Relaxed structures: BaSn2Te3

A uniaxial stress strained BaSn2Te3 along [0001]. Positive strain is tensile. Indices refer to the conventional cell of the ordered crystal (P-3m1). The atoms and the rest of the lattice relaxed, so that the only stress is the imposed one.

BaSn2Te3 (P-3m1), relaxed in HSE06 (VASP):
{"group": "P-3m1", "cell": {"a": 4.647, "c": 23.051}, "sites": [["Ba", "2d", "1/3", "2/3", 0.6728], ["Sn", "1a", 0, 0, 0], ["Sn", "1b", 0, 0, 0.5], ["Sn", "2d", "1/3", "2/3", 0.1545], ["Te", "2c", 0, 0, 0.2326], ["Te", "2d", "1/3", "2/3", 0.4217], ["Te", "2d", "1/3", "2/3", 0.9227]]}

BaSn2Te3 (P-3m1), -1.2% uniaxial strain along [0001], relaxed in HSE06 (VASP):
{"group": "P-3m1", "cell": {"a": 4.667, "c": 22.773}, "sites": [["Ba", "2d", "1/3", "2/3", 0.6728], ["Sn", "1a", 0, 0, 0], ["Sn", "1b", 0, 0, 0.5], ["Sn", "2d", "1/3", "2/3", 0.1543], ["Te", "2c", 0, 0, 0.2325], ["Te", "2d", "1/3", "2/3", 0.4217], ["Te", "2d", "1/3", "2/3", 0.9228]]}

BaSn2Te3 (P-3m1), -1.2% uniaxial strain along [0001], relaxed in PBEsol (GPAW):
{"group": "P-3m1", "cell": {"a": 4.603, "c": 22.583}, "sites": [["Ba", "2d", "1/3", "2/3", 0.6731], ["Sn", "1a", 0, 0, 0], ["Sn", "1b", 0, 0, 0.5], ["Sn", "2d", "1/3", "2/3", 0.1539], ["Te", "2c", 0, 0, 0.2316], ["Te", "2d", "1/3", "2/3", 0.422], ["Te", "2d", "1/3", "2/3", 0.9231]]}

BaSn2Te3 (P-3m1), -1.2% uniaxial strain along [0001], relaxed in r2SCAN (VASP):
{"group": "P-3m1", "cell": {"a": 4.683, "c": 22.835}, "sites": [["Ba", "2d", "1/3", "2/3", 0.6729], ["Sn", "1a", 0, 0, 0], ["Sn", "1b", 0, 0, 0.5], ["Sn", "2d", "1/3", "2/3", 0.1543], ["Te", "2c", 0, 0, 0.2324], ["Te", "2d", "1/3", "2/3", 0.4217], ["Te", "2d", "1/3", "2/3", 0.9229]]}

BaSn2Te3 (P-3m1), +1.2% uniaxial strain along [0001], relaxed in HSE06 (VASP):
{"group": "P-3m1", "cell": {"a": 4.627, "c": 23.327}, "sites": [["Ba", "2d", "1/3", "2/3", 0.6727], ["Sn", "1a", 0, 0, 0], ["Sn", "1b", 0, 0, 0.5], ["Sn", "2d", "1/3", "2/3", 0.1547], ["Te", "2c", 0, 0, 0.2327], ["Te", "2d", "1/3", "2/3", 0.4217], ["Te", "2d", "1/3", "2/3", 0.9227]]}

BaSn2Te3 (P-3m1), +1.2% uniaxial strain along [0001], relaxed in PBEsol (GPAW):
{"group": "P-3m1", "cell": {"a": 4.561, "c": 23.131}, "sites": [["Ba", "2d", "1/3", "2/3", 0.6729], ["Sn", "1a", 0, 0, 0], ["Sn", "1b", 0, 0, 0.5], ["Sn", "2d", "1/3", "2/3", 0.1543], ["Te", "2c", 0, 0, 0.2318], ["Te", "2d", "1/3", "2/3", 0.4221], ["Te", "2d", "1/3", "2/3", 0.9231]]}

BaSn2Te3 (P-3m1), +1.2% uniaxial strain along [0001], relaxed in r2SCAN (VASP):
{"group": "P-3m1", "cell": {"a": 4.642, "c": 23.389}, "sites": [["Ba", "2d", "1/3", "2/3", 0.6728], ["Sn", "1a", 0, 0, 0], ["Sn", "1b", 0, 0, 0.5], ["Sn", "2d", "1/3", "2/3", 0.1546], ["Te", "2c", 0, 0, 0.2326], ["Te", "2d", "1/3", "2/3", 0.4217], ["Te", "2d", "1/3", "2/3", 0.9228]]}

BaSn2Te3 (P-3m1), +2.4% uniaxial strain along [0001], relaxed in HSE06 (VASP):
{"group": "P-3m1", "cell": {"a": 4.607, "c": 23.603}, "sites": [["Ba", "2d", "1/3", "2/3", 0.6726], ["Sn", "1a", 0, 0, 0], ["Sn", "1b", 0, 0, 0.5], ["Sn", "2d", "1/3", "2/3", 0.1549], ["Te", "2c", 0, 0, 0.2328], ["Te", "2d", "1/3", "2/3", 0.4217], ["Te", "2d", "1/3", "2/3", 0.9227]]}

BaSn2Te3 (P-3m1), +2.4% uniaxial strain along [0001], relaxed in PBEsol (GPAW):
{"group": "P-3m1", "cell": {"a": 4.54, "c": 23.406}, "sites": [["Ba", "2d", "1/3", "2/3", 0.6728], ["Sn", "1a", 0, 0, 0], ["Sn", "1b", 0, 0, 0.5], ["Sn", "2d", "1/3", "2/3", 0.1545], ["Te", "2c", 0, 0, 0.2319], ["Te", "2d", "1/3", "2/3", 0.4221], ["Te", "2d", "1/3", "2/3", 0.923]]}

BaSn2Te3 (P-3m1), +2.4% uniaxial strain along [0001], relaxed in r2SCAN (VASP):
{"group": "P-3m1", "cell": {"a": 4.623, "c": 23.667}, "sites": [["Ba", "2d", "1/3", "2/3", 0.6727], ["Sn", "1a", 0, 0, 0], ["Sn", "1b", 0, 0, 0.5], ["Sn", "2d", "1/3", "2/3", 0.1548], ["Te", "2c", 0, 0, 0.2327], ["Te", "2d", "1/3", "2/3", 0.4217], ["Te", "2d", "1/3", "2/3", 0.9228]]}

BaSn2Te3 (P-3m1), +2.4% uniaxial strain along [0001], other dimensions held, relaxed in HSE06 (VASP):
{"group": "P-3m1", "cell": {"a": 4.647, "c": 23.603}, "sites": [["Ba", "2d", "1/3", "2/3", 0.6726], ["Sn", "1a", 0, 0, 0], ["Sn", "1b", 0, 0, 0.5], ["Sn", "2d", "1/3", "2/3", 0.1549], ["Te", "2c", 0, 0, 0.2328], ["Te", "2d", "1/3", "2/3", 0.4217], ["Te", "2d", "1/3", "2/3", 0.9226]]}

BaSn2Te3 (P-3m1), +2.4% uniaxial strain along [0001], other dimensions held, relaxed in PBEsol (GPAW):
{"group": "P-3m1", "cell": {"a": 4.582, "c": 23.406}, "sites": [["Ba", "2d", "1/3", "2/3", 0.6729], ["Sn", "1a", 0, 0, 0], ["Sn", "1b", 0, 0, 0.5], ["Sn", "2d", "1/3", "2/3", 0.1545], ["Te", "2c", 0, 0, 0.2319], ["Te", "2d", "1/3", "2/3", 0.4221], ["Te", "2d", "1/3", "2/3", 0.923]]}

BaSn2Te3 (P-3m1), +2.4% uniaxial strain along [0001], other dimensions held, relaxed in r2SCAN (VASP):
{"group": "P-3m1", "cell": {"a": 4.662, "c": 23.667}, "sites": [["Ba", "2d", "1/3", "2/3", 0.6727], ["Sn", "1a", 0, 0, 0], ["Sn", "1b", 0, 0, 0.5], ["Sn", "2d", "1/3", "2/3", 0.1548], ["Te", "2c", 0, 0, 0.2327], ["Te", "2d", "1/3", "2/3", 0.4217], ["Te", "2d", "1/3", "2/3", 0.9228]]}
